Re2TeMoO12 (P4mm)

Re2TeMoO12 was built from W3MoO12 (P4mm; itself made from WO3 by substitution) by replacing 66.7% of the W by Re in an ordered pattern, then replacing W by Te.

How was it computed?
The geometry is from PBEsol (VASP, 520 eV cutoff) under symmetry constraints. Values from the machine-learned potential SevenNet-0 follow a separate relaxation.

Computing times, on virtual CPUs of a shared server
Method | k-points | One run
PBEsol (VASP) | 7×7×5 | 3.4 min on 4 CPUs
r2SCAN (VASP) | 7×7×5 | 8.7 min on 4 CPUs
SevenNet-0 | n/a | under 1 s on 1 CPU
One run is the wall time to compute the 16-atom cell from scratch, at fixed geometry with those k-points, plus any analysis of its bands, orbitals and charges, which differs between methods.

A machine-learned potential finds that this structure, once disturbed, distorts and gains at least 46 meV per atom. The density of states is a broadened average over interpolated bands, and can be 20% or more from the value at the Fermi level itself. The orbitals' densities at the program's own Fermi level add up to more than the PBEsol density of states. Two such values in three are over 10% too low, and some by half.

Where are the atoms?
The crystal is tetragonal, P4mm (No. 99), with a = 5.387 Å, c = 8.071 Å. Its sites are O 1b (1/2, 1/2, 0.254), 1a (0, 0, 0.262), 4d (0.264, 0.264, 0.017), 1b (1/2, 1/2, 0.753), 1a (0, 0, 0.721), 4d (1/4, 1/4, 0.493); Mo 1b (1/2, 1/2, 0.466); Te 1a (0, 0, 0.027); Re 1b (1/2, 1/2, 0.970), 1a (0, 0, 0.505).

What is known of its stability?
At 0 K, SevenNet-0 finds it unstable, with imaginary vibration at the zone centre (down to 110i cm⁻¹).

What does the calculation predict?
Method | Formation energy (eV/atom) | Volume per atom (Å³) | Density of states within 0.4 eV of E_F (states/eV per atom)
PBEsol | −1.476 | 14.64 | 0.13
SevenNet-0 | n/a | 14.10 | n/a

It has no band gap in PBEsol, and the states at the Fermi level are mainly O p and Re d.